Relaxed structures: K2HgSnSe4

Films of K2HgSnSe4 were cut with (001) or (100) faces. Each has the bulk's composition, and bare surfaces. The in-plane lattice was held at the bulk's, and all atoms relaxed.

K2HgSnSe4 (I-42m), relaxed in HSE06:
{"group": "I-42m", "cell": {"a": 8.19, "c": 7.06}, "sites": [["Hg", "2a", 0, 0, 0], ["K", "4c", 0, 0.5, 0], ["Se", "8i", 0.1687, 0.1687, 0.731], ["Sn", "2b", 0, 0, 0.5]]}

The (001) surface of K2HgSnSe4 (I-42m), 10.4 Å film, relaxed in HSE06:
24
Lattice="8.1897 0 0 0 8.1897 0 0 0 23.2121" pbc="T T F"
Se 6.708 1.482 6.724
Se 1.482 6.708 6.724
K 4.095 0 7.801
K 0 4.095 7.801
Sn 0 0 8.057
Hg 4.095 4.095 8.447
Se 1.415 1.415 9.75
Se 6.775 6.775 9.75
Se 5.542 2.647 9.937
Se 2.647 5.542 9.937
Hg 0 0 11.606
K 4.095 0 11.606
K 0 4.095 11.606
Sn 4.095 4.095 11.606
Se 2.647 2.647 13.275
Se 5.542 5.542 13.275
Se 6.775 1.415 13.462
Se 1.415 6.775 13.462
Hg 4.095 4.095 14.765
Sn 0 0 15.155
K 4.095 0 15.411
K 0 4.095 15.411
Se 1.482 1.482 16.488
Se 6.708 6.708 16.488

The (001) surface of K2HgSnSe4 (I-42m), 10.4 Å film, relaxed in PBEsol:
24
Lattice="8.002 0 0 0 8.002 0 0 0 23.2121" pbc="T T F"
Se 6.526 1.476 6.818
Se 1.476 6.526 6.818
K 4.001 0 7.94
K 0 4.001 7.94
Sn 0 0 8.156
Hg 4.001 4.001 8.534
Se 1.435 1.435 9.812
Se 5.518 2.484 9.812
Se 2.484 5.518 9.812
Se 6.567 6.567 9.812
Hg 0 0 11.606
K 4.001 0 11.606
K 0 4.001 11.606
Sn 4.001 4.001 11.606
Se 6.567 1.435 13.4
Se 2.484 2.484 13.4
Se 5.518 5.518 13.4
Se 1.435 6.567 13.4
Hg 4.001 4.001 14.679
Sn 0 0 15.056
K 4.001 0 15.272
K 0 4.001 15.272
Se 1.476 1.476 16.394
Se 6.526 6.526 16.394

The (001) surface of K2HgSnSe4 (I-42m), 10.4 Å film, relaxed in r2SCAN:
24
Lattice="8.1198 0 0 0 8.1198 0 0 0 23.2121" pbc="T T F"
Se 6.645 1.475 6.707
Se 1.475 6.645 6.707
K 4.06 0 7.866
K 0 4.06 7.866
Sn 0 0 8.053
Hg 4.06 4.06 8.423
Se 1.425 1.425 9.75
Se 6.695 6.695 9.75
Se 5.519 2.6 9.93
Se 2.6 5.519 9.93
Hg 0 0 11.606
K 4.06 0 11.606
K 0 4.06 11.606
Sn 4.06 4.06 11.606
Se 2.6 2.6 13.283
Se 5.519 5.519 13.283
Se 6.695 1.425 13.462
Se 1.425 6.695 13.462
Hg 4.06 4.06 14.789
Sn 0 0 15.159
K 4.06 0 15.346
K 0 4.06 15.346
Se 1.475 1.475 16.506
Se 6.645 6.645 16.506

The (100) surface of K2HgSnSe4 (I-42m), 12.0 Å film, relaxed in HSE06:
24
Lattice="8.1897 0 0 0 7.0628 0 0 0 23.7968" pbc="T T F"
Se 2.625 1.599 6.404
Se 5.565 5.464 6.404
Hg 4.095 3.531 7.478
Sn 4.095 0 7.735
K 0 3.531 7.882
K 0 0 8.087
Se 5.477 1.664 9.082
Se 2.713 5.399 9.082
Se 1.399 1.902 10.536
Se 6.791 5.16 10.536
Hg 0 0 11.898
K 4.095 0 11.898
Sn 0 3.531 11.898
K 4.095 3.531 11.898
Se 6.791 1.902 13.26
Se 1.399 5.16 13.26
Se 2.713 1.664 14.715
Se 5.477 5.399 14.715
K 0 0 15.71
K 0 3.531 15.915
Sn 4.095 0 16.062
Hg 4.095 3.531 16.319
Se 5.565 1.599 17.393
Se 2.625 5.464 17.393

The (100) surface of K2HgSnSe4 (I-42m), 12.0 Å film, relaxed in PBEsol:
24
Lattice="8.002 0 0 0 6.962 0 0 0 23.7968" pbc="T T F"
Se 2.547 1.59 6.497
Se 5.455 5.372 6.497
Hg 4.001 3.481 7.664
Sn 4.001 0 7.859
K 0 3.481 7.93
K 0 0 8.137
Se 5.395 1.661 9.226
Se 2.608 5.301 9.226
Se 1.41 1.861 10.514
Se 6.592 5.101 10.514
Hg 0 0 11.898
K 4.001 0 11.898
Sn 0 3.481 11.898
K 4.001 3.481 11.898
Se 6.592 1.861 13.283
Se 1.41 5.101 13.283
Se 2.608 1.661 14.571
Se 5.395 5.301 14.571
K 0 0 15.66
Sn 4.001 0 15.938
K 0 3.481 15.867
Hg 4.001 3.481 16.133
Se 5.455 1.59 17.3
Se 2.547 5.372 17.3

The (100) surface of K2HgSnSe4 (I-42m), 12.0 Å film, relaxed in r2SCAN:
24
Lattice="8.1198 0 0 0 7.052 0 0 0 23.7968" pbc="T T F"
Se 2.59 1.59 6.438
Se 5.53 5.462 6.438
Hg 4.06 3.526 7.528
Sn 4.06 0 7.79
K 0 3.526 7.887
K 0 0 8.118
Se 5.448 1.666 9.143
Se 2.671 5.386 9.143
Se 1.408 1.903 10.524
Se 6.712 5.149 10.524
Hg 0 0 11.898
K 4.06 0 11.898
Sn 0 3.526 11.898
K 4.06 3.526 11.898
Se 6.712 1.903 13.273
Se 1.408 5.149 13.273
Se 2.671 1.666 14.654
Se 5.448 5.386 14.654
K 0 0 15.678
K 0 3.526 15.91
Sn 4.06 0 16.007
Hg 4.06 3.526 16.269
Se 5.53 1.59 17.359
Se 2.59 5.462 17.359
